Relaxed structures: TaSeS

Sheets with different numbers of (0001) layers were taken from layered TaSeS, stacked as in the bulk. Indices refer to the conventional cell of the ordered crystal (R3m). Each sheet stands free in vacuum, and its atoms and in-plane lattice relaxed.

TaSeS (R3m), relaxed in PBE+D3(BJ) (VASP):
{"group": "R3m", "cell": {"a": 3.379, "c": 36.055}, "sites": [["S", "3a", 0, 0, 0.2046], ["S", "3a", 0, 0, 0.462], ["Se", "3a", 0, 0, 0.3726], ["Se", "3a", 0, 0, 0.6271], ["Ta", "3a", 0, 0, 0.0867], ["Ta", "3a", 0, 0, 0.913]]}

A sheet of TaSeS (R3m), 1 layer, relaxed in PBE+D3(BJ) (VASP):
3
Lattice="3.3751 0 0 -1.6876 2.923 0 0 0 16.2232" pbc="T T F"
Se 1.688 0.974 6.486
Ta 0 0 8.217
S 1.688 0.974 9.73

A sheet of TaSeS (R3m), 2 layers, relaxed in PBE+D3(BJ) (VASP):
6
Lattice="3.3813 0 0 -1.6907 2.9283 0 0 0 22.1755" pbc="T T F"
Se 1.691 0.976 6.485
Ta 0 0 8.206
S 1.691 0.976 9.718
S 0 0 12.472
Ta 0 1.952 13.97
Se 1.691 0.976 15.687

A sheet of TaSeS (R3m), 3 layers, relaxed in PBE+D3(BJ) (VASP):
9
Lattice="3.3781 0 0 -1.689 2.9255 0 0 0 28.2411" pbc="T T F"
Se 1.689 0.975 6.467
Ta 0 0 8.19
S 1.689 0.975 9.702
S 0 0 12.46
Ta 0 1.95 13.965
Se 1.689 0.975 15.674
Se 0 0 18.54
Ta 0 1.95 20.257
S 0 0 21.771
